Relaxed structures: SrCaNI

In SrCaNI, one I atom in 8 (next to 6 Ca) was replaced by S or Br. All runs used one cell of 32 atoms, in which the atoms and the lattice relaxed.

S substituting for I (next to 6 Ca) in SrCaNI (P-6m2), 1 in 8, spin-polarized, relaxed in PBEsol:
{"group": "P-6m2", "cell": {"a": 7.712, "c": 14.576}, "sites": [["Ca", "2g", 0, 0, 0.1565], ["Ca", "6n", 0.023, 0.5115, 0.1465], ["I", "1b", 0, 0, 0.5], ["I", "3j", 0.3312, 0.1656, 0], ["I", "3k", 0.501, 0.002, 0.5], ["N", "2i", "2/3", "1/3", 0.2355], ["N", "6n", 0.1678, 0.3356, 0.2343], ["S", "1c", "1/3", "2/3", 0], ["Sr", "2h", "1/3", "2/3", 0.3276], ["Sr", "6n", 0.3367, 0.1683, 0.3232]]}

Br substituting for I (next to 6 Ca) in SrCaNI (P-6m2), 1 in 8, relaxed in r2SCAN:
{"group": "P-6m2", "cell": {"a": 7.79, "c": 14.949}, "sites": [["Br", "1c", "1/3", "2/3", 0], ["Ca", "2g", 0, 0, 0.1593], ["Ca", "6n", 0.0042, 0.5021, 0.1574], ["I", "1b", 0, 0, 0.5], ["I", "3j", 0.3327, 0.1663, 0], ["I", "3k", 0.5002, 0.0004, 0.5], ["N", "2i", "2/3", "1/3", 0.2369], ["N", "6n", 0.1673, 0.3346, 0.2367], ["Sr", "2h", "1/3", "2/3", 0.3271], ["Sr", "6n", 0.3347, 0.1673, 0.3259]]}

Br substituting for I (next to 6 Ca) in SrCaNI (P-6m2), 1 in 8, relaxed in PBEsol:
{"group": "P-6m2", "cell": {"a": 7.689, "c": 14.816}, "sites": [["Br", "1c", "1/3", "2/3", 0], ["Ca", "2g", 0, 0, 0.1589], ["Ca", "6n", 0.0041, 0.5021, 0.157], ["I", "1b", 0, 0, 0.5], ["I", "3j", 0.3326, 0.1663, 0], ["I", "3k", 0.5002, 0.0005, 0.5], ["N", "2i", "2/3", "1/3", 0.2366], ["N", "6n", 0.1672, 0.3345, 0.2368], ["Sr", "2h", "1/3", "2/3", 0.3278], ["Sr", "6n", 0.3346, 0.1673, 0.3265]]}
